Relaxed structures: Nb4Rh4Sn3Sb

Biaxial strain was applied to Nb4Rh4Sn3Sb in the (111) plane. Positive strain is tensile. The atoms and the rest of the lattice relaxed, so that the only stress is the imposed one.

Nb4Rh4Sn3Sb (P-43m), relaxed in r2SCAN+SOC:
{"group": "P-43m", "cell": {"a": 6.168}, "sites": [["Nb", "1b", 0.5, 0.5, 0.5], ["Nb", "3d", 0, 0, 0.5], ["Rh", "4e", 0.2476, 0.2476, 0.7524], ["Sb", "1a", 0, 0, 0], ["Sn", "3c", 0, 0.5, 0.5]]}

Nb4Rh4Sn3Sb (P-43m), relaxed in HSE03:
{"group": "P-43m", "cell": {"a": 6.142}, "sites": [["Nb", "1b", 0.5, 0.5, 0.5], ["Nb", "3d", 0, 0, 0.5], ["Rh", "4e", 0.2473, 0.2473, 0.7527], ["Sb", "1a", 0, 0, 0], ["Sn", "3c", 0, 0.5, 0.5]]}

Nb4Rh4Sn3Sb (P-43m), -1% biaxial strain in the (111) plane, relaxed in r2SCAN:
{"group": "R3m", "cell": {"a": 8.636, "c": 10.79}, "sites": [["Nb", "3a", 0, 0, 0.0007], ["Nb", "9b", 0.0001, 0.5, 0.0007], ["Rh", "3a", 0, 0, 0.2528], ["Rh", "9b", 0.0033, 0.5016, 0.2501], ["Sb", "3a", 0, 0, 0.4982], ["Sn", "9b", 0.0001, 0.5, 0.4986]]}

Nb4Rh4Sn3Sb (P-43m), -1% biaxial strain in the (111) plane, relaxed in PBEsol:
{"group": "R3m", "cell": {"a": 8.583, "c": 10.724}, "sites": [["Nb", "3a", 0, 0, 0.0008], ["Nb", "9b", 0.0001, 0.5, 0.0008], ["Rh", "3a", 0, 0, 0.2528], ["Rh", "9b", 0.0033, 0.5016, 0.2501], ["Sb", "3a", 0, 0, 0.4982], ["Sn", "9b", 0.0001, 0.5, 0.4985]]}

Nb4Rh4Sn3Sb (P-43m), -1% biaxial strain in the (111) plane, relaxed in r2SCAN+SOC:
{"group": "R3m", "cell": {"a": 8.636, "c": 10.79}, "sites": [["Nb", "3a", 0, 0, 0.0007], ["Nb", "9b", 0.0001, 0.5, 0.0007], ["Rh", "3a", 0, 0, 0.2528], ["Rh", "9b", 0.0032, 0.5016, 0.2501], ["Sb", "3a", 0, 0, 0.4982], ["Sn", "9b", 0.0001, 0.5, 0.4986]]}

Nb4Rh4Sn3Sb (P-43m), -1% biaxial strain in the (111) plane, relaxed in HSE06:
{"group": "R3m", "cell": {"a": 8.592, "c": 10.733}, "sites": [["Nb", "3a", 0, 0, 0.5006], ["Nb", "9b", 0.0001, 0.5, 0.5006], ["Rh", "3a", 0, 0, 0.7533], ["Rh", "9b", 0.0036, 0.5018, 0.75], ["Sb", "3a", 0, 0, 0.9984], ["Sn", "9b", 0.1667, 0.3333, 0.3319]]}

Nb4Rh4Sn3Sb (P-43m), -1% biaxial strain in the (111) plane, relaxed in HSE03:
{"group": "R3m", "cell": {"a": 8.599, "c": 10.743}, "sites": [["Nb", "3a", 0, 0, 0.0006], ["Nb", "9b", 0.0001, 0.5, 0.0007], ["Rh", "3a", 0, 0, 0.2533], ["Rh", "9b", 0.0036, 0.5018, 0.25], ["Sb", "3a", 0, 0, 0.4984], ["Sn", "9b", 0.1667, 0.3333, 0.8319]]}

Nb4Rh4Sn3Sb (P-43m), -0.5% biaxial strain in the (111) plane, relaxed in r2SCAN:
{"group": "R3m", "cell": {"a": 8.68, "c": 10.737}, "sites": [["Nb", "3a", 0, 0, 0.0003], ["Nb", "9b", 0, 0.5, 0.0004], ["Rh", "3a", 0, 0, 0.2526], ["Rh", "9b", 0.0032, 0.5016, 0.2497], ["Sb", "3a", 0, 0, 0.4991], ["Sn", "9b", 0, 0.5, 0.4993]]}

Nb4Rh4Sn3Sb (P-43m), -0.5% biaxial strain in the (111) plane, relaxed in PBEsol:
{"group": "R3m", "cell": {"a": 8.626, "c": 10.671}, "sites": [["Nb", "3a", 0, 0, 0.0004], ["Nb", "9b", 0, 0.5, 0.0004], ["Rh", "3a", 0, 0, 0.2526], ["Rh", "9b", 0.0032, 0.5016, 0.2497], ["Sb", "3a", 0, 0, 0.4991], ["Sn", "9b", 0, 0.5, 0.4993]]}

Nb4Rh4Sn3Sb (P-43m), -0.5% biaxial strain in the (111) plane, relaxed in r2SCAN+SOC:
{"group": "R3m", "cell": {"a": 8.679, "c": 10.736}, "sites": [["Nb", "3a", 0, 0, 0.0004], ["Nb", "9b", 0, 0.5, 0.0004], ["Rh", "3a", 0, 0, 0.2526], ["Rh", "9b", 0.0032, 0.5016, 0.2497], ["Sb", "3a", 0, 0, 0.4991], ["Sn", "9b", 0, 0.5, 0.4993]]}

Nb4Rh4Sn3Sb (P-43m), -0.5% biaxial strain in the (111) plane, relaxed in HSE06:
{"group": "R3m", "cell": {"a": 8.635, "c": 10.68}, "sites": [["Nb", "3a", 0, 0, 0.0003], ["Nb", "9b", 0, 0.5, 0.0003], ["Rh", "3a", 0, 0, 0.253], ["Rh", "9b", 0.0036, 0.5018, 0.2495], ["Sb", "3a", 0, 0, 0.4992], ["Sn", "9b", 0.1667, 0.3333, 0.8326]]}

Nb4Rh4Sn3Sb (P-43m), -0.5% biaxial strain in the (111) plane, relaxed in HSE03:
{"group": "R3m", "cell": {"a": 8.643, "c": 10.69}, "sites": [["Nb", "3a", 0, 0, 0.5003], ["Nb", "9b", 0, 0.5, 0.5003], ["Rh", "3a", 0, 0, 0.753], ["Rh", "9b", 0.0036, 0.5018, 0.7496], ["Sb", "3a", 0, 0, 0.9992], ["Sn", "9b", 0, 0.5, 0.9993]]}

Nb4Rh4Sn3Sb (P-43m), +0.5% biaxial strain in the (111) plane, relaxed in r2SCAN:
{"group": "R3m", "cell": {"a": 8.767, "c": 10.632}, "sites": [["Nb", "3a", 0, 0, 0.9997], ["Nb", "9b", 0.1667, 0.3334, 0.333], ["Rh", "3a", 0, 0, 0.2521], ["Rh", "9b", 0.0031, 0.5015, 0.2488], ["Sb", "3a", 0, 0, 0.5009], ["Sn", "9b", 0.1667, 0.3334, 0.8341]]}

Nb4Rh4Sn3Sb (P-43m), +0.5% biaxial strain in the (111) plane, relaxed in PBEsol:
{"group": "R3m", "cell": {"a": 8.713, "c": 10.566}, "sites": [["Nb", "3a", 0, 0, 0.9996], ["Nb", "9b", 0.1667, 0.3334, 0.3329], ["Rh", "3a", 0, 0, 0.2521], ["Rh", "9b", 0.0031, 0.5015, 0.2488], ["Sb", "3a", 0, 0, 0.5009], ["Sn", "9b", 0.1667, 0.3334, 0.8341]]}

Nb4Rh4Sn3Sb (P-43m), +0.5% biaxial strain in the (111) plane, relaxed in r2SCAN+SOC:
{"group": "R3m", "cell": {"a": 8.767, "c": 10.632}, "sites": [["Nb", "3a", 0, 0, 0.4997], ["Nb", "9b", 0.1667, 0.3334, 0.833], ["Rh", "3a", 0, 0, 0.7521], ["Rh", "9b", 0.0031, 0.5015, 0.7488], ["Sb", "3a", 0, 0, 0.0009], ["Sn", "9b", 0.1667, 0.3334, 0.3341]]}

Nb4Rh4Sn3Sb (P-43m), +0.5% biaxial strain in the (111) plane, relaxed in HSE06:
{"group": "R3m", "cell": {"a": 8.722, "c": 10.578}, "sites": [["Nb", "3a", 0, 0, 0.4997], ["Nb", "9b", 0.1667, 0.3334, 0.833], ["Rh", "3a", 0, 0, 0.7524], ["Rh", "9b", 0.0036, 0.5018, 0.7487], ["Sb", "3a", 0, 0, 0.0008], ["Sn", "9b", 0, 0.5, 0.0007]]}

Nb4Rh4Sn3Sb (P-43m), +0.5% biaxial strain in the (111) plane, relaxed in HSE03:
{"group": "R3m", "cell": {"a": 8.73, "c": 10.587}, "sites": [["Nb", "3a", 0, 0, 0.4997], ["Nb", "9b", 0.1667, 0.3334, 0.833], ["Rh", "3a", 0, 0, 0.7524], ["Rh", "9b", 0.0036, 0.5018, 0.7487], ["Sb", "3a", 0, 0, 0.0008], ["Sn", "9b", 0, 0.5, 0.0007]]}

Nb4Rh4Sn3Sb (P-43m), +1% biaxial strain in the (111) plane, relaxed in r2SCAN:
{"group": "R3m", "cell": {"a": 8.811, "c": 10.582}, "sites": [["Nb", "3a", 0, 0, 0.4993], ["Nb", "9b", 0.1667, 0.3334, 0.8326], ["Rh", "3a", 0, 0, 0.7518], ["Rh", "9b", 0.003, 0.5015, 0.7483], ["Sb", "3a", 0, 0, 0.0018], ["Sn", "9b", 0.1667, 0.3334, 0.3348]]}

Nb4Rh4Sn3Sb (P-43m), +1% biaxial strain in the (111) plane, relaxed in PBEsol:
{"group": "R3m", "cell": {"a": 8.756, "c": 10.515}, "sites": [["Nb", "3a", 0, 0, 0.9993], ["Nb", "9b", 0.1667, 0.3334, 0.3325], ["Rh", "3a", 0, 0, 0.2518], ["Rh", "9b", 0.003, 0.5015, 0.2484], ["Sb", "3a", 0, 0, 0.5017], ["Sn", "9b", 0.1667, 0.3333, 0.8348]]}

Nb4Rh4Sn3Sb (P-43m), +1% biaxial strain in the (111) plane, relaxed in r2SCAN+SOC:
{"group": "R3m", "cell": {"a": 8.81, "c": 10.582}, "sites": [["Nb", "3a", 0, 0, 0.9993], ["Nb", "9b", 0.1667, 0.3334, 0.3326], ["Rh", "3a", 0, 0, 0.2518], ["Rh", "9b", 0.003, 0.5015, 0.2483], ["Sb", "3a", 0, 0, 0.5018], ["Sn", "9b", 0.1667, 0.3334, 0.8348]]}

Nb4Rh4Sn3Sb (P-43m), +1% biaxial strain in the (111) plane, relaxed in HSE06:
{"group": "R3m", "cell": {"a": 8.765, "c": 10.529}, "sites": [["Nb", "3a", 0, 0, 0.4994], ["Nb", "9b", 0.1667, 0.3334, 0.8327], ["Rh", "3a", 0, 0, 0.7521], ["Rh", "9b", 0.0036, 0.5018, 0.7482], ["Sb", "3a", 0, 0, 0.0016], ["Sn", "9b", 0, 0.5, 0.0014]]}

Nb4Rh4Sn3Sb (P-43m), +1% biaxial strain in the (111) plane, relaxed in HSE03:
{"group": "R3m", "cell": {"a": 8.773, "c": 10.538}, "sites": [["Nb", "3a", 0, 0, 0.9994], ["Nb", "9b", 0.1667, 0.3334, 0.3327], ["Rh", "3a", 0, 0, 0.2521], ["Rh", "9b", 0.0035, 0.5018, 0.2482], ["Sb", "3a", 0, 0, 0.5016], ["Sn", "9b", 0, 0.5, 0.5014]]}

Nb4Rh4Sn3Sb (P-43m), +1% biaxial strain in the (111) plane, other dimensions held, relaxed in r2SCAN:
{"group": "R3m", "cell": {"a": 8.811, "c": 10.684}, "sites": [["Nb", "3a", 0, 0, 0.4997], ["Nb", "9b", 0.1667, 0.3334, 0.833], ["Rh", "3a", 0, 0, 0.7521], ["Rh", "9b", 0.0032, 0.5016, 0.7487], ["Sb", "3a", 0, 0, 0.0009], ["Sn", "9b", 0.1667, 0.3333, 0.334]]}

Nb4Rh4Sn3Sb (P-43m), +1% biaxial strain in the (111) plane, other dimensions held, relaxed in PBEsol:
{"group": "R3m", "cell": {"a": 8.756, "c": 10.618}, "sites": [["Nb", "3a", 0, 0, 0.9997], ["Nb", "9b", 0.1667, 0.3334, 0.333], ["Rh", "3a", 0, 0, 0.2521], ["Rh", "9b", 0.0031, 0.5016, 0.2487], ["Sb", "3a", 0, 0, 0.5009], ["Sn", "9b", 0.1667, 0.3334, 0.8341]]}

Nb4Rh4Sn3Sb (P-43m), +1% biaxial strain in the (111) plane, other dimensions held, relaxed in r2SCAN+SOC:
{"group": "R3m", "cell": {"a": 8.81, "c": 10.684}, "sites": [["Nb", "3a", 0, 0, 0.9997], ["Nb", "9b", 0.1667, 0.3334, 0.333], ["Rh", "3a", 0, 0, 0.2521], ["Rh", "9b", 0.0032, 0.5016, 0.2487], ["Sb", "3a", 0, 0, 0.5009], ["Sn", "9b", 0.1667, 0.3333, 0.834]]}

Nb4Rh4Sn3Sb (P-43m), +1% biaxial strain in the (111) plane, other dimensions held, relaxed in HSE06:
{"group": "R3m", "cell": {"a": 8.765, "c": 10.629}, "sites": [["Nb", "3a", 0, 0, 0.4997], ["Nb", "9b", 0.1667, 0.3334, 0.833], ["Rh", "3a", 0, 0, 0.7524], ["Rh", "9b", 0.0037, 0.5018, 0.7486], ["Sb", "3a", 0, 0, 0.0008], ["Sn", "9b", 0, 0.5, 0.0007]]}

Nb4Rh4Sn3Sb (P-43m), +1% biaxial strain in the (111) plane, other dimensions held, relaxed in HSE03:
{"group": "R3m", "cell": {"a": 8.773, "c": 10.638}, "sites": [["Nb", "3a", 0, 0, 0.9997], ["Nb", "9b", 0.1667, 0.3334, 0.333], ["Rh", "3a", 0, 0, 0.2524], ["Rh", "9b", 0.0037, 0.5018, 0.2486], ["Sb", "3a", 0, 0, 0.5008], ["Sn", "9b", 0, 0.5, 0.5007]]}
